Computed properties of ScPb3Se4 (Pm-3m)

This crystal was derived from ScSe (Fm-3m) by replacing 75% of the Sc by Pb in an ordered pattern.

We optimised the atoms and lattice with plane-wave PBEsol in VASP, keeping the symmetry. For comparison we relaxed it with the machine-learned potential PET-OMAD-S and PBE (GPAW).

Computing times, on virtual CPUs of a shared server
Method | k-points | One run
PBEsol (VASP) | 7×7×7 | not given
PBE (GPAW) | 7×7×7 | 2.1 min on 2 CPUs
LAK (VASP) | 7×7×7 | not given
PET-OMAD-S | n/a | under 1 s on 1 CPU
One run is the wall time to compute the 8-atom cell from scratch, at fixed geometry with those k-points, plus any analysis of its bands, orbitals and charges, which differs between methods.

A machine-learned potential finds that this structure, once disturbed, distorts and gains at least 26 meV per atom. The density of states is a broadened average over interpolated bands, and can be 20% or more from the value at the Fermi level itself. The orbitals' densities at the program's own Fermi level add up to more than the PBEsol density of states. Two such values in three are over 10% too low, and some by half.

Cubic, Pm-3m (No. 221), with a = 5.968 Å
Pb 3d (0, 0, 1/2)
Sc 1b (1/2, 1/2, 1/2)
Se 3c (0, 1/2, 1/2), 1a (0, 0, 0)

At 0 K, PBEsol finds a vibration that is very soft or unstable.

Formation energy (eV/atom): PBEsol gives −0.676, PET-OMAD-S gives −0.702, PBE gives −0.676
Volume per atom (Å³): PBEsol gives 26.58, PET-OMAD-S gives 26.42, PBE gives 27.90
Bulk modulus (GPa): PBEsol gives 58, PET-OMAD-S gives 56, PBE gives 51
Density of states within 0.4 eV of E_F (states/eV per atom): PBEsol gives 0.50, PBE gives 0.54
Shear modulus (GPa): PBEsol gives 24, PET-OMAD-S gives 22, PBE gives 22
Debye temperature from elasticity (K): PBEsol gives 198, PET-OMAD-S gives 188, PBE gives 191

It has no band gap in PBEsol, and the states at the Fermi level are mainly Sc d.